Relaxed structures: Cd3Zn5

In Cd3Zn5, every Zn atom was replaced by Mg, Cu or Ga. Each began in the structure of Cd3Zn5, and the atoms and the lattice relaxed within its symmetry.

Cd3Zn5 (Pmm2), unstable to distortion according to a learned potential, relaxed in PBEsol (VASP):
{"group": "Pmm2", "cell": {"a": 2.874, "b": 9.038, "c": 5.215}, "sites": [["Cd", "1b", 0, 0.5, 0.1843], ["Cd", "1c", 0.5, 0, 0.6652], ["Cd", "1d", 0.5, 0.5, 0.6773], ["Zn", "1a", 0, 0, 0.1659], ["Zn", "2g", 0, 0.2443, 0.845], ["Zn", "2h", 0.5, 0.2353, 0.3087]]}

Cd3Cu5 (Pmm2), held on the lattice of Cd3Zn5, relaxed in PBEsol (VASP):
{"group": "Pmm2", "cell": {"a": 2.872, "b": 9.037, "c": 5.219}, "sites": [["Cd", "1b", 0, 0.5, 0.1818], ["Cd", "1c", 0.5, 0, 0.6534], ["Cd", "1d", 0.5, 0.5, 0.6764], ["Cu", "1a", 0, 0, 0.1572], ["Cu", "2g", 0, 0.2387, 0.8791], ["Cu", "2h", 0.5, 0.2284, 0.2865]]}
